LiAg3Sr4As4 (I-42m)

This crystal was derived from LiSrP (P4/nmm) by replacing P by As, then replacing 75% of the Li by Ag in an ordered pattern.

HSE06: hybrid DFT (our DFT code), gave the structure
r2SCAN: meta-GGA DFT (our DFT code), relaxed for itself
PBE0: hybrid DFT (our DFT code), at the HSE06 geometry
PBEsol: plane-wave DFT (our DFT code), relaxed for itself

Computing times, on virtual CPUs of a shared AMD EPYC server
Method | k-points | One run
HSE06 (our DFT code) | 4×4×4 | 62 s on 4 CPUs
HSE06 (VASP) | 3×3×3 | not given
PBEsol (our DFT code) | 4×4×4 | 31 s on 1 CPU
r2SCAN (our DFT code) | 4×4×4 | 62 s on 1 CPU
PBE0 (our DFT code) | 3×3×3 | 54 s on 2 CPUs
One run is the wall time to compute the 12-atom cell from scratch, at fixed geometry with those k-points, plus any analysis of its bands, orbitals and charges, which differs between methods. Semilocal runs correct the energies, forces and stresses of HSE06 (VASP) for a coarse k-mesh, and a single run's time leaves them out.

PBE0 is a global hybrid on PBE. PBE0 typically makes a semiconductor's gap 0.5 eV too wide.

The crystal is tetragonal (I-42m). Its primitive cell in extended XYZ format, in Å:
12
Lattice="-4.4596 4.4596 0 -4.4596 -4.4596 0 4.4596 0 7.3567" pbc="T T T"
Li 0 0 0
Ag -4.46 0 0
Ag -2.23 -2.23 0
Ag -2.23 2.23 0
As 2.27 0 5.637
As -2.27 0 5.637
As -4.46 -2.27 1.72
As -4.46 2.27 1.72
Sr -6.667 0 2.385
Sr -2.252 0 2.385
Sr 0 2.208 4.972
Sr 0 -2.208 4.972

Property | Method and value
Band gap (eV) | HSE06 gives 0.63, r2SCAN gives 0.47, PBE0 gives 1.22, PBEsol gives 0.00
Formation energy (eV/atom) | HSE06 gives −0.908, r2SCAN gives −0.942, PBEsol gives −0.816
Volume per atom (Å³) | HSE06 gives 24.38, r2SCAN gives 24.30, PBEsol gives 23.45
Bulk modulus (GPa) | PBEsol gives 52
Harmonic-mean electron mass (m_e) | r2SCAN gives 0.095
Harmonic-mean hole mass (m_e) | r2SCAN gives 0.16

In HSE06 the gap is direct in this ordered cell; the valence edge is mainly As p and Ag d; the conduction edge is mainly As s and Ag s.

At 0 K, PBEsol finds no imaginary vibration at the zone centre. Its HSE06 energy of mixing from LiSrAs and AgSrAs in the P4/nmm structure is −6 meV/atom.